Relaxed structures: WHf3Se8

In WHf3Se8, one Se atom in 16 (site 4 of 4) was replaced by P, As or Bi. All runs used one cell of 24 atoms, in which the atoms and the lattice relaxed.

WHf3Se8 (Pmm2), relaxed in r2SCAN+rVV10:
{"group": "Pmm2", "cell": {"a": 3.548, "b": 13.009, "c": 6.219}, "sites": [["Hf", "1a", 0, 0, 0.8349], ["Hf", "1c", 0.5, 0, 0.3349], ["Hf", "1d", 0.5, 0.5, 0.6722], ["Se", "2g", 0, 0.1295, 0.1672], ["Se", "2g", 0, 0.3724, 0.8449], ["Se", "2h", 0.5, 0.1296, 0.6669], ["Se", "2h", 0.5, 0.3765, 0.3174], ["W", "1b", 0, 0.5, 0.1651]]}

WHf3Se8 (Pmm2), relaxed in rVV10:
{"group": "Pmm2", "cell": {"a": 3.599, "b": 12.911, "c": 6.309}, "sites": [["Hf", "1a", 0, 0, 0.3351], ["Hf", "1b", 0, 0.5, 0.6711], ["Hf", "1c", 0.5, 0, 0.8351], ["Se", "2g", 0, 0.1326, 0.667], ["Se", "2g", 0, 0.3733, 0.318], ["Se", "2h", 0.5, 0.1324, 0.1674], ["Se", "2h", 0.5, 0.3695, 0.8441], ["W", "1d", 0.5, 0.5, 0.1656]]}

P substituting for Se (site 4 of 4) in WHf3Se8 (Pmm2), 1 in 16, relaxed in r2SCAN+rVV10:
24
Lattice="-7.1316 0 0 3.5658 0.0127 6.2452 0 12.6923 0.0276" pbc="T T T"
Hf -5.312 0.021 0.961
Hf -1.82 0.021 0.961
Se -5.355 4.694 1.034
Se -1.776 4.694 1.034
Se -5.351 8.008 1.033
Se -1.781 8.008 1.033
P 0 1.404 2.025
Se -3.566 1.707 2.03
Hf -3.566 6.353 2.091
Hf 0 6.351 2.109
Se -3.566 11.02 2.082
Se 0 11.074 2.059
Hf -3.566 0.026 4.104
Hf 0 0.031 4.145
Se -3.566 4.782 4.332
Se 0 4.756 4.317
Se -3.566 7.942 4.326
Se 0 7.968 4.313
Se -1.784 1.713 5.147
Se 1.784 1.713 5.147
Se -1.792 11.03 5.178
Se 1.792 11.03 5.178
W -1.754 6.366 5.287
W 1.754 6.366 5.287

P substituting for Se (site 4 of 4) in WHf3Se8 (Pmm2), 1 in 16, relaxed in rVV10:
24
Lattice="-7.2295 0 0 3.6147 0.0168 6.3255 0 12.7048 0.0362" pbc="T T T"
Hf -5.391 0.035 0.979
Hf -1.839 0.035 0.979
Se -5.43 4.662 1.056
Se -1.8 4.662 1.056
Se -5.426 8.042 1.054
Se -1.804 8.042 1.054
P 0 1.437 2.05
Se -3.615 1.736 2.065
Hf -3.615 6.357 2.118
Hf 0 6.35 2.131
Se -3.615 11.013 2.116
Se 0 11.055 2.097
Hf -3.615 0.015 4.16
Hf 0 0.053 4.193
Se 0 4.739 4.376
Se -3.615 4.755 4.379
Se -3.615 7.979 4.372
Se 0 7.995 4.371
Se -1.813 1.746 5.211
Se 1.813 1.746 5.211
Se -1.811 11.026 5.258
Se 1.811 11.026 5.258
W -1.793 6.371 5.363
W 1.793 6.371 5.363

As substituting for Se (site 4 of 4) in WHf3Se8 (Pmm2), 1 in 16, relaxed in r2SCAN+rVV10:
24
Lattice="-7.1425 0 0 3.5712 0.0272 6.2578 0 12.6797 0.0588" pbc="T T T"
Hf -5.315 0.015 0.945
Hf -1.828 0.015 0.945
Se -5.366 4.688 1.067
Se -1.776 4.688 1.067
Se -5.357 7.982 1.057
Se -1.785 7.982 1.057
As 0 1.558 2.009
Se -3.571 1.704 2.014
Hf -3.571 6.337 2.14
Se -3.571 11.009 2.108
Se 0 11.096 2.085
Hf 0 6.347 2.16
Hf -3.571 0.042 4.098
Hf 0 0.039 4.146
Se 0 4.745 4.359
Se -3.571 4.77 4.374
Se -3.571 7.934 4.365
Se 0 7.965 4.353
Se -1.784 1.72 5.145
Se 1.784 1.72 5.145
Se -1.795 11.028 5.208
Se 1.795 11.028 5.208
W -1.754 6.356 5.314
W 1.754 6.356 5.314

As substituting for Se (site 4 of 4) in WHf3Se8 (Pmm2), 1 in 16, relaxed in rVV10:
24
Lattice="-7.2399 0 0 3.62 0.035 6.3424 0 12.7191 0.0754" pbc="T T T"
Hf -5.389 0.013 0.955
Hf -1.851 0.013 0.955
Se -5.442 4.679 1.097
Se -1.798 4.679 1.097
Se -5.431 8.031 1.086
Se -1.809 8.031 1.086
As 0 1.594 2.029
Se -3.62 1.731 2.036
Se 0 11.105 2.128
Hf -3.62 6.357 2.185
Hf 0 6.37 2.202
Se -3.62 11.021 2.151
Hf -3.62 0.048 4.149
Hf 0 0.05 4.196
Se 0 4.745 4.432
Se -3.62 4.762 4.436
Se -3.62 7.993 4.423
Se 0 8.018 4.423
Se -1.809 1.754 5.21
Se 1.809 1.754 5.21
Se -1.819 11.048 5.291
Se 1.819 11.048 5.291
W -1.789 6.384 5.396
W 1.789 6.384 5.396

Bi substituting for Se (site 4 of 4) in WHf3Se8 (Pmm2), 1 in 16, relaxed in r2SCAN+rVV10:
24
Lattice="-7.027 0 0 3.5135 0.0228 6.1892 0 13.2677 0.05" pbc="T T T"
Se -5.273 5.01 1.019
Se -1.754 5.01 1.019
Se -5.271 8.339 1.014
Se -1.756 8.339 1.014
Hf -5.252 13.13 1.01
Hf -1.775 13.13 1.01
Se -3.513 1.685 2.021
Bi 0 2.227 2.1
Hf -3.513 6.674 2.1
Hf 0 6.696 2.077
Se -3.513 11.511 2.1
Se 0 11.517 2.076
Hf -3.513 0.023 4.064
Se -3.513 8.318 4.246
Hf 0 13.061 4.162
Se -3.513 5.039 4.251
Se 0 5.101 4.304
Se 0 8.272 4.297
Se -1.752 1.66 5.114
Se 1.752 1.66 5.114
W -1.824 6.685 5.223
W 1.824 6.685 5.223
Se -1.789 11.491 5.182
Se 1.789 11.491 5.182

Bi substituting for Se (site 4 of 4) in WHf3Se8 (Pmm2), 1 in 16, relaxed in rVV10:
24
Lattice="-7.1157 0 0 3.5579 0.0357 6.2707 0 13.2897 0.0781" pbc="T T T"
Se -5.335 8.382 1.049
Se -1.781 8.382 1.049
Hf -5.314 13.152 1.035
Hf -1.802 13.152 1.035
Se -5.339 4.997 1.059
Se -1.777 4.997 1.059
Se -3.558 1.725 2.034
Bi 0 2.278 2.146
Hf 0 6.721 2.135
Se 0 11.511 2.12
Hf -3.558 6.689 2.153
Se -3.558 11.508 2.153
Hf -3.558 0.043 4.106
Hf 0 13.053 4.24
Se -3.558 5.029 4.331
Se -3.558 8.369 4.319
Se 0 5.088 4.378
Se 0 8.333 4.363
Se -1.769 1.699 5.167
Se 1.769 1.699 5.167
W -1.834 6.709 5.307
W 1.834 6.709 5.307
Se -1.819 11.484 5.276
Se 1.819 11.484 5.276
